Relaxed structures: CrGaSe3

In CrGaSe3, a fraction x of the Se atoms was replaced by S. Every composition used one cell of 10 atoms with 6 of these sites, and the atoms and the lattice relaxed.

CrGaSe3 (Cmc21), spin-polarized, relaxed in rev-vdW-DF2 (VASP):
{"group": "Cmc2_1", "cell": {"a": 3.783, "b": 19.103, "c": 6.176}, "sites": [["Cr", "4a", 0, 0.3287, 0.9357], ["Ga", "4a", 0, 0.1194, 0.9998], ["Se", "4a", 0, 0.1056, 0.6158], ["Se", "4a", 0, 0.2287, 0.2115], ["Se", "4a", 0, 0.4358, 0.6808]]}

CrGaSe3 (Cmc21), spin-polarized, relaxed in vdW-DF2 (VASP):
{"group": "Cmc2_1", "cell": {"a": 3.924, "b": 20.036, "c": 6.405}, "sites": [["Cr", "4a", 0, 0.3278, 0.9377], ["Ga", "4a", 0, 0.1196, 0.9989], ["Se", "4a", 0, 0.108, 0.6183], ["Se", "4a", 0, 0.2271, 0.209], ["Se", "4a", 0, 0.4328, 0.6796]]}

Cr2Ga2Se5S (Cm), spin-polarized, relaxed in rev-vdW-DF2 (VASP):
{"group": "Cm", "cell": {"a": 19.036, "b": 3.752, "c": 6.096, "beta": 90.93}, "sites": [["Cr", "2a", 0.1715, 0.5, 0.4357], ["Cr", "2a", 0.3314, 0, 0.9444], ["Ga", "2a", 0.1185, 0, 0.9989], ["Ga", "2a", 0.3824, 0.5, 0.4922], ["S", "2a", 0.3889, 0.5, 0.1217], ["Se", "2a", 0.0623, 0.5, 0.1778], ["Se", "2a", 0.105, 0, 0.6117], ["Se", "2a", 0.229, 0, 0.2114], ["Se", "2a", 0.274, 0.5, 0.7108], ["Se", "2a", 0.4372, 0, 0.6826]]}

Cr2Ga2Se5S (Cm), spin-polarized, relaxed in vdW-DF2 (VASP):
{"group": "Cm", "cell": {"a": 19.964, "b": 3.889, "c": 6.313, "beta": 90.83}, "sites": [["Cr", "2a", 0.1724, 0.5, 0.438], ["Cr", "2a", 0.3305, 0, 0.9462], ["Ga", "2a", 0.1186, 0, 0.9981], ["Ga", "2a", 0.3823, 0.5, 0.4912], ["S", "2a", 0.3861, 0.5, 0.1242], ["Se", "2a", 0.0654, 0.5, 0.1772], ["Se", "2a", 0.1075, 0, 0.6145], ["Se", "2a", 0.2272, 0, 0.209], ["Se", "2a", 0.2755, 0.5, 0.7086], ["Se", "2a", 0.4344, 0, 0.6802]]}

Cr2Ga2Se3S3 (Cm), spin-polarized, relaxed in rev-vdW-DF2 (VASP):
{"group": "Cm", "cell": {"a": 18.555, "b": 3.679, "c": 6.071, "beta": 91.14}, "sites": [["Cr", "2a", 0.1723, 0.5, 0.4426], ["Cr", "2a", 0.3286, 0, 0.9218], ["Ga", "2a", 0.1169, 0, 0.0085], ["Ga", "2a", 0.3787, 0.5, 0.5006], ["S", "2a", 0.0691, 0.5, 0.1843], ["S", "2a", 0.2728, 0.5, 0.7065], ["S", "2a", 0.4296, 0, 0.6752], ["Se", "2a", 0.1016, 0, 0.6197], ["Se", "2a", 0.232, 0, 0.2144], ["Se", "2a", 0.3984, 0.5, 0.1136]]}

Cr2Ga2Se3S3 (Cm), spin-polarized, relaxed in vdW-DF2 (VASP):
{"group": "Cm", "cell": {"a": 19.364, "b": 3.809, "c": 6.282, "beta": 90.35}, "sites": [["Cr", "2a", 0.1729, 0.5, 0.4474], ["Cr", "2a", 0.3282, 0, 0.9201], ["Ga", "2a", 0.1169, 0, 0.0128], ["Ga", "2a", 0.3788, 0.5, 0.4952], ["S", "2a", 0.0718, 0.5, 0.1903], ["S", "2a", 0.2743, 0.5, 0.7035], ["S", "2a", 0.4267, 0, 0.6674], ["Se", "2a", 0.1035, 0, 0.6279], ["Se", "2a", 0.2301, 0, 0.2125], ["Se", "2a", 0.3967, 0.5, 0.1102]]}

Cr2Ga2SeS5 (Cm), spin-polarized, relaxed in rev-vdW-DF2 (VASP):
{"group": "Cm", "cell": {"a": 18.249, "b": 3.625, "c": 5.948, "beta": 91.41}, "sites": [["Cr", "2a", 0.1749, 0.5, 0.4283], ["Cr", "2a", 0.328, 0, 0.9405], ["Ga", "2a", 0.1198, 0, 0.0018], ["Ga", "2a", 0.3811, 0.5, 0.5033], ["S", "2a", 0.068, 0.5, 0.1732], ["S", "2a", 0.2298, 0, 0.2088], ["S", "2a", 0.2731, 0.5, 0.71], ["S", "2a", 0.3909, 0.5, 0.1262], ["S", "2a", 0.4318, 0, 0.687], ["Se", "2a", 0.1025, 0, 0.6081]]}

Cr2Ga2SeS5 (Cm), spin-polarized, relaxed in vdW-DF2 (VASP):
{"group": "Cm", "cell": {"a": 19.041, "b": 3.745, "c": 6.143, "beta": 91.77}, "sites": [["Cr", "2a", 0.1757, 0.5, 0.4281], ["Cr", "2a", 0.3274, 0, 0.9444], ["Ga", "2a", 0.1198, 0, 0.9977], ["Ga", "2a", 0.3811, 0.5, 0.5064], ["S", "2a", 0.071, 0.5, 0.1683], ["S", "2a", 0.2281, 0, 0.2053], ["S", "2a", 0.2746, 0.5, 0.7083], ["S", "2a", 0.3886, 0.5, 0.1324], ["S", "2a", 0.4293, 0, 0.6894], ["Se", "2a", 0.1045, 0, 0.607]]}

CrGaS3 (Cmc21), spin-polarized, relaxed in rev-vdW-DF2 (VASP):
{"group": "Cmc2_1", "cell": {"a": 3.597, "b": 18.133, "c": 5.864}, "sites": [["Cr", "4a", 0, 0.3279, 0.9378], ["Ga", "4a", 0, 0.1171, 0.9991], ["S", "4a", 0, 0.1084, 0.6181], ["S", "4a", 0, 0.227, 0.2081], ["S", "4a", 0, 0.4344, 0.6805]]}

CrGaS3 (Cmc21), spin-polarized, relaxed in vdW-DF2 (VASP):
{"group": "Cmc2_1", "cell": {"a": 3.713, "b": 18.905, "c": 6.05}, "sites": [["Cr", "4a", 0, 0.3272, 0.9397], ["Ga", "4a", 0, 0.1172, 0.9984], ["S", "4a", 0, 0.1107, 0.6209], ["S", "4a", 0, 0.2255, 0.2059], ["S", "4a", 0, 0.4317, 0.6787]]}
